Relaxed structures: Ti3PdAl2

In Ti3PdAl2, one Pd atom in 6 was replaced by In or Au. All runs used one cell of 36 atoms, in which the atoms and the lattice relaxed.

Ti3PdAl2 (Cmmm), relaxed in PBEsol:
{"group": "Cmmm", "cell": {"a": 3.787, "b": 11.743, "c": 4.157}, "sites": [["Al", "4j", 0, 0.1597, 0.5], ["Pd", "2c", 0, 0.5, 0.5], ["Ti", "2a", 0, 0, 0], ["Ti", "4i", 0, 0.331, 0]]}

Ti3PdAl2 (Cmmm), relaxed in HSE06:
{"group": "Cmmm", "cell": {"a": 3.788, "b": 11.879, "c": 4.179}, "sites": [["Al", "4j", 0, 0.1589, 0.5], ["Pd", "2c", 0, 0.5, 0.5], ["Ti", "2a", 0, 0, 0], ["Ti", "4i", 0, 0.3306, 0]]}

Ti3PdAl2 (Cmmm), relaxed in HISS:
{"group": "Cmmm", "cell": {"a": 3.771, "b": 11.925, "c": 4.171}, "sites": [["Al", "4j", 0, 0.1584, 0.5], ["Pd", "2c", 0, 0.5, 0.5], ["Ti", "2a", 0, 0, 0], ["Ti", "4i", 0, 0.3302, 0]]}

In substituting for Pd in Ti3PdAl2 (Cmmm), 1 in 6, relaxed in r2SCAN:
{"group": "Immm", "cell": {"a": 8.321, "b": 11.62, "c": 11.861}, "sites": [["Al", "4i", 0, 0, 0.1614], ["Al", "4j", 0, 0.5, 0.3411], ["Al", "8l", 0, 0.1744, 0.3351], ["Al", "8l", 0, 0.3344, 0.1611], ["In", "2c", 0, 0, 0.5], ["Pd", "2d", 0, 0.5, 0], ["Pd", "4g", 0, 0.1662, 0], ["Pd", "4h", 0, 0.3336, 0.5], ["Ti", "4e", 0.2487, 0, 0], ["Ti", "8m", 0.2496, 0, 0.3293], ["Ti", "8n", 0.2463, 0.3298, 0], ["Ti", "16o", 0.2483, 0.1662, 0.1688]]}

In substituting for Pd in Ti3PdAl2 (Cmmm), 1 in 6, relaxed in PBEsol:
{"group": "Immm", "cell": {"a": 8.293, "b": 11.529, "c": 11.762}, "sites": [["Al", "4i", 0, 0, 0.1612], ["Al", "4j", 0, 0.5, 0.3417], ["Al", "8l", 0, 0.1747, 0.3355], ["Al", "8l", 0, 0.3346, 0.1606], ["In", "2c", 0, 0, 0.5], ["Pd", "2d", 0, 0.5, 0], ["Pd", "4g", 0, 0.1665, 0], ["Pd", "4h", 0, 0.3337, 0.5], ["Ti", "4e", 0.2482, 0, 0], ["Ti", "8m", 0.2496, 0, 0.3294], ["Ti", "8n", 0.2464, 0.3298, 0], ["Ti", "16o", 0.2481, 0.1662, 0.1686]]}

In substituting for Pd in Ti3PdAl2 (Cmmm), 1 in 6, relaxed in HSE06:
{"group": "Immm", "cell": {"a": 8.327, "b": 11.573, "c": 11.878}, "sites": [["Al", "4i", 0, 0, 0.3419], ["Al", "4j", 0, 0.5, 0.1598], ["Al", "8l", 0, 0.1657, 0.1597], ["Al", "8l", 0, 0.3248, 0.3356], ["In", "2b", 0, 0.5, 0.5], ["Pd", "2a", 0, 0, 0], ["Pd", "4g", 0, 0.3339, 0], ["Pd", "4h", 0, 0.1663, 0.5], ["Ti", "4f", 0.2492, 0.5, 0], ["Ti", "8m", 0.2481, 0.5, 0.3292], ["Ti", "8n", 0.2471, 0.1704, 0], ["Ti", "16o", 0.2478, 0.3338, 0.169]]}

In substituting for Pd in Ti3PdAl2 (Cmmm), 1 in 6, relaxed in HISS:
{"group": "Immm", "cell": {"a": 8.311, "b": 11.521, "c": 11.924}, "sites": [["Al", "4i", 0, 0, 0.16], ["Al", "4j", 0, 0.5, 0.3423], ["Al", "8l", 0, 0.1755, 0.336], ["Al", "8l", 0, 0.3337, 0.1584], ["In", "2c", 0, 0, 0.5], ["Pd", "2d", 0, 0.5, 0], ["Pd", "4g", 0, 0.1642, 0], ["Pd", "4h", 0, 0.3348, 0.5], ["Ti", "4e", 0.249, 0, 0], ["Ti", "8m", 0.2487, 0, 0.3299], ["Ti", "8n", 0.248, 0.3281, 0], ["Ti", "16o", 0.248, 0.1657, 0.1695]]}

Au substituting for Pd in Ti3PdAl2 (Cmmm), 1 in 6, relaxed in r2SCAN:
{"group": "Immm", "cell": {"a": 8.356, "b": 11.503, "c": 11.81}, "sites": [["Al", "4i", 0, 0, 0.3404], ["Al", "4j", 0, 0.5, 0.1609], ["Al", "8l", 0, 0.1669, 0.1609], ["Al", "8l", 0, 0.3311, 0.3398], ["Au", "2b", 0, 0.5, 0.5], ["Pd", "2a", 0, 0, 0], ["Pd", "4g", 0, 0.334, 0], ["Pd", "4h", 0, 0.1661, 0.5], ["Ti", "4f", 0.2494, 0.5, 0], ["Ti", "8m", 0.2483, 0, 0.169], ["Ti", "8n", 0.2466, 0.1687, 0], ["Ti", "16o", 0.2495, 0.3338, 0.1694]]}

Au substituting for Pd in Ti3PdAl2 (Cmmm), 1 in 6, relaxed in PBEsol:
{"group": "Immm", "cell": {"a": 8.328, "b": 11.408, "c": 11.723}, "sites": [["Al", "4i", 0, 0, 0.161], ["Al", "4j", 0, 0.5, 0.3412], ["Al", "8l", 0, 0.1688, 0.3404], ["Al", "8l", 0, 0.333, 0.1609], ["Au", "2c", 0, 0, 0.5], ["Pd", "2d", 0, 0.5, 0], ["Pd", "4g", 0, 0.1659, 0], ["Pd", "4h", 0, 0.3337, 0.5], ["Ti", "4e", 0.2489, 0, 0], ["Ti", "8m", 0.2478, 0.5, 0.1689], ["Ti", "8n", 0.2459, 0.3313, 0], ["Ti", "16o", 0.2493, 0.1662, 0.1692]]}

Au substituting for Pd in Ti3PdAl2 (Cmmm), 1 in 6, relaxed in HSE06:
{"group": "Immm", "cell": {"a": 8.357, "b": 11.443, "c": 11.849}, "sites": [["Al", "4i", 0, 0, 0.1592], ["Al", "4j", 0, 0.5, 0.3408], ["Al", "8l", 0, 0.1696, 0.3403], ["Al", "8l", 0, 0.3335, 0.1594], ["Au", "2c", 0, 0, 0.5], ["Pd", "2d", 0, 0.5, 0], ["Pd", "4g", 0, 0.1662, 0], ["Pd", "4h", 0, 0.3344, 0.5], ["Ti", "4e", 0.2498, 0.5, 0.5], ["Ti", "8m", 0.2499, 0.5, 0.1689], ["Ti", "8n", 0.2477, 0.3312, 0], ["Ti", "16o", 0.2494, 0.1663, 0.1696]]}

Au substituting for Pd in Ti3PdAl2 (Cmmm), 1 in 6, relaxed in HISS:
{"group": "Immm", "cell": {"a": 8.341, "b": 11.38, "c": 11.904}, "sites": [["Al", "4i", 0, 0, 0.1586], ["Al", "4j", 0, 0.5, 0.341], ["Al", "8l", 0, 0.1698, 0.3407], ["Al", "8l", 0, 0.3335, 0.1584], ["Au", "2c", 0, 0, 0.5], ["Pd", "2d", 0, 0.5, 0], ["Pd", "4g", 0, 0.1659, 0], ["Pd", "4h", 0, 0.335, 0.5], ["Ti", "4e", 0.2497, 0.5, 0.5], ["Ti", "8m", 0.25, 0, 0.3313], ["Ti", "8n", 0.2484, 0.3312, 0], ["Ti", "16o", 0.2495, 0.1663, 0.1699]]}
